Nb3V3C2N4 (P3m1)

This crystal was modelled from Ti3V3C2N4 (P3m1; itself made from TiN by substitution) by replacing Ti by Nb.

How was it computed?
Structure relaxed by r2SCAN in a DFT program. Relaxed separately: the hybrid HSE06 and PBEsol.

Computing times, on virtual CPUs of a shared AMD EPYC server
Method | k-points | One run
r2SCAN | 13×13×3 | 72 s on 1 CPU
PBEsol | 13×13×3 | 42 s on 1 CPU
r2SCAN+SOC | 13×13×3 | 3.4 min on 2 CPUs
HSE06 | 12×12×3 | 51 s on 8 CPUs
One run is the wall time to compute the 12-atom cell from scratch, at fixed geometry with those k-points, plus any analysis of its bands, orbitals and charges, which differs between methods.

The formation energy's elemental references include diamond-cubic C. HSE06 tends to make a metal's bands too wide and its moments too large, so a GGA is often nearer to measurement. The density of states is a broadened average over interpolated bands, and can be 20% or more from the value at the Fermi level itself.

Where are the atoms?
The crystal is trigonal, P3m1 (No. 156), with a = 3.047 Å, c = 14.798 Å. Its sites are C 1b (1/3, 2/3, 0.4012), 1a (0, 0, 0.7620); N 1c (2/3, 1/3, 0.0943), 1a (0, 0, 0.2447), 1c (2/3, 1/3, 0.5816), 1b (1/3, 2/3, 0.9224); Nb 1a (0, 0, 0.0094), 1a (0, 0, 0.4859), 1b (1/3, 2/3, 0.6760); V 1b (1/3, 2/3, 0.1618), 1c (2/3, 1/3, 0.3317), 1c (2/3, 1/3, 0.8288).

What does the calculation predict?
Property | r2SCAN | HSE06 | PBEsol
Formation energy (eV/atom) | −0.958 | −0.880 | −0.950
Volume per atom (Å³) | 9.91 | 9.70 | 9.71
Bulk modulus (GPa) | n/a | n/a | 308
Density of states within 0.4 eV of E_F (states/eV per atom) | 0.54 | 0.36 | 0.57
Shear modulus (GPa) | n/a | n/a | 157

It has no band gap in r2SCAN, and the states at the Fermi level are mainly V d and Nb d. It has none in HSE06 either. The machine-learned potential MACE-MPA-0 disagrees on the shear modulus, giving 74 GPa.

What is known of its stability?
At 0 K, PBEsol finds no imaginary vibration at the zone centre, though the machine-learned potential MACE-MPA-0 finds it unstable, with imaginary vibration in a supercell of 48 atoms (down to 103i cm⁻¹).